Relaxed structures: WO2

Biaxial strain was applied to WO2 in the (001) plane. Positive strain is tensile. The atoms and the rest of the lattice relaxed, so that the only stress is the imposed one.

WO2 (P42/mnm), -0.8% biaxial strain in the (001) plane, relaxed in PBEsol (VASP):
{"group": "P4_2/mnm", "cell": {"a": 4.925, "c": 2.694}, "sites": [["O", "4f", 0.219, 0.781, 0.5], ["W", "2a", 0, 0, 0]]}

WO2 (P42/mnm), -0.8% biaxial strain in the (001) plane, relaxed in PBE (SIESTA):
{"group": "P4_2/mnm", "cell": {"a": 4.957, "c": 2.723}, "sites": [["O", "4f", 0.2189, 0.7811, 0.5], ["W", "2a", 0, 0, 0]]}

WO2 (P42/mnm), +0.8% biaxial strain in the (001) plane, relaxed in PBEsol (VASP):
{"group": "P4_2/mnm", "cell": {"a": 5.004, "c": 2.666}, "sites": [["O", "4f", 0.22, 0.78, 0.5], ["W", "2a", 0, 0, 0]]}

WO2 (P42/mnm), +0.8% biaxial strain in the (001) plane, relaxed in PBE (SIESTA):
{"group": "P4_2/mnm", "cell": {"a": 5.037, "c": 2.695}, "sites": [["O", "4f", 0.2198, 0.7802, 0.5], ["W", "2a", 0, 0, 0]]}

WO2 (P42/mnm), +1.6% biaxial strain in the (001) plane, relaxed in PBEsol (VASP):
{"group": "P4_2/mnm", "cell": {"a": 5.044, "c": 2.655}, "sites": [["O", "4f", 0.2203, 0.7797, 0.5], ["W", "2a", 0, 0, 0]]}

WO2 (P42/mnm), +1.6% biaxial strain in the (001) plane, relaxed in SCAN (VASP):
{"group": "P4_2/mnm", "cell": {"a": 5.044, "c": 2.633}, "sites": [["O", "4f", 0.2214, 0.7786, 0.5], ["W", "2a", 0, 0, 0]]}

WO2 (P42/mnm), +1.6% biaxial strain in the (001) plane, relaxed in PBE (SIESTA):
{"group": "P4_2/mnm", "cell": {"a": 5.077, "c": 2.683}, "sites": [["O", "4f", 0.22, 0.78, 0.5], ["W", "2a", 0, 0, 0]]}

WO2 (P42/mnm), +1.6% biaxial strain in the (001) plane, other dimensions held, relaxed in PBEsol (VASP):
{"group": "P4_2/mnm", "cell": {"a": 5.044, "c": 2.679}, "sites": [["O", "4f", 0.2197, 0.7803, 0.5], ["W", "2a", 0, 0, 0]]}

WO2 (P42/mnm), +1.6% biaxial strain in the (001) plane, other dimensions held, relaxed in PBE (SIESTA):
{"group": "P4_2/mnm", "cell": {"a": 5.077, "c": 2.707}, "sites": [["O", "4f", 0.2196, 0.7804, 0.5], ["W", "2a", 0, 0, 0]]}
